Relaxed structures: BP

In BP, a fraction x of the P atoms was replaced by Sb. Every composition used one cell of 12 atoms with 6 of these sites, and the atoms and the lattice relaxed.

BP (P63mc), relaxed in r2SCAN-L (VASP):
{"group": "P6_3mc", "cell": {"a": 3.191, "c": 5.295}, "sites": [["B", "2b", "1/3", "2/3", 0.0001], ["P", "2b", "1/3", "2/3", 0.3741]]}

B6SbP5 (P31m), relaxed in PBEsol (our DFT code):
{"group": "P31m", "cell": {"a": 5.644, "c": 5.404}, "sites": [["B", "1a", 0, 0, 0.0388], ["B", "2b", "1/3", "2/3", 0.9934], ["B", "3c", 0, 0.3684, 0.4913], ["P", "2b", "1/3", "2/3", 0.6224], ["P", "3c", 0, 0.3406, 0.1271], ["Sb", "1a", 0, 0, 0.6292]]}

B6SbP5 (P31m), relaxed in r2SCAN+D3(BJ) (our DFT code):
{"group": "P31m", "cell": {"a": 5.642, "c": 5.405}, "sites": [["B", "1a", 0, 0, 0.0379], ["B", "2b", "1/3", "2/3", 0.9935], ["B", "3c", 0, 0.3681, 0.4915], ["P", "2b", "1/3", "2/3", 0.6221], ["P", "3c", 0, 0.3404, 0.1273], ["Sb", "1a", 0, 0, 0.6291]]}

B3Sb2P (Cmc21), relaxed in r2SCAN (our DFT code):
{"group": "Cmc2_1", "cell": {"a": 10.574, "b": 6.096, "c": 5.815}, "sites": [["B", "4a", 0, 0.1348, 0.9698], ["B", "8b", 0.1499, 0.3134, 0.5159], ["P", "4a", 0, 0.1555, 0.6213], ["Sb", "8b", 0.1625, 0.3309, 0.1273]]}

B3Sb2P (Cmc21), relaxed in PBEsol (our DFT code):
{"group": "Cmc2_1", "cell": {"a": 10.524, "b": 6.066, "c": 5.784}, "sites": [["B", "4a", 0, 0.1346, 0.9691], ["B", "8b", 0.1499, 0.3134, 0.5162], ["P", "4a", 0, 0.1553, 0.6216], ["Sb", "8b", 0.1624, 0.3307, 0.1272]]}

B3Sb2P (Cmc21), relaxed in r2SCAN-L (VASP):
{"group": "Cmc2_1", "cell": {"a": 10.586, "b": 6.102, "c": 5.818}, "sites": [["B", "4a", 0, 0.1344, 0.9692], ["B", "8b", 0.1495, 0.3129, 0.5162], ["P", "4a", 0, 0.1551, 0.6213], ["Sb", "8b", 0.1624, 0.3309, 0.1273]]}

B3Sb2P (Cmc21), relaxed in r2SCAN+D3(BJ) (our DFT code):
{"group": "Cmc2_1", "cell": {"a": 10.528, "b": 6.069, "c": 5.79}, "sites": [["B", "4a", 0, 0.1348, 0.9696], ["B", "8b", 0.1499, 0.3134, 0.5159], ["P", "4a", 0, 0.1555, 0.6214], ["Sb", "8b", 0.1625, 0.3308, 0.1273]]}

B3Sb2P (Cmc21), relaxed in optB88-vdW (CP2K):
{"group": "Cmc2_1", "cell": {"a": 10.677, "b": 6.155, "c": 5.871}, "sites": [["B", "4a", 0, 0.1334, 0.9686], ["B", "8b", 0.1491, 0.3125, 0.5165], ["P", "4a", 0, 0.1549, 0.621], ["Sb", "8b", 0.1623, 0.3308, 0.1274]]}

B6Sb5P (P31m), relaxed in PBEsol (our DFT code):
{"group": "P31m", "cell": {"a": 6.219, "c": 5.93}, "sites": [["B", "1a", 0, 0, 0.4586], ["B", "2b", "1/3", "2/3", 0.5074], ["B", "3c", 0, 0.2985, 0.009], ["P", "1a", 0, 0, 0.1234], ["Sb", "2b", "1/3", "2/3", 0.1281], ["Sb", "3c", 0, 0.3236, 0.625]]}

B6Sb5P (P31m), relaxed in r2SCAN+D3(BJ) (our DFT code):
{"group": "P31m", "cell": {"a": 6.223, "c": 5.937}, "sites": [["B", "1a", 0, 0, 0.459], ["B", "2b", "1/3", "2/3", 0.5073], ["B", "3c", 0, 0.7015, 0.0088], ["P", "1a", 0, 0, 0.1236], ["Sb", "2b", "1/3", "2/3", 0.1283], ["Sb", "3c", 0, 0.6762, 0.6249]]}

BSb (P63mc), relaxed in PBEsol (our DFT code):
{"group": "P6_3mc", "cell": {"a": 3.675, "c": 6.068}, "sites": [["B", "2b", "1/3", "2/3", 0.5], ["Sb", "2b", "1/3", "2/3", 0.1258]]}

BSb (P63mc), relaxed in r2SCAN-L (VASP):
{"group": "P6_3mc", "cell": {"a": 3.699, "c": 6.109}, "sites": [["B", "2b", "1/3", "2/3", 0], ["Sb", "2b", "1/3", "2/3", 0.6258]]}

BSb (P63mc), relaxed in r2SCAN+D3(BJ) (our DFT code):
{"group": "P6_3mc", "cell": {"a": 3.677, "c": 6.076}, "sites": [["B", "2b", "1/3", "2/3", 0], ["Sb", "2b", "1/3", "2/3", 0.3742]]}

BSb (P63mc), relaxed in optB88-vdW (CP2K):
{"group": "P6_3mc", "cell": {"a": 3.738, "c": 6.179}, "sites": [["B", "2b", "1/3", "2/3", 0], ["Sb", "2b", "1/3", "2/3", 0.3742]]}
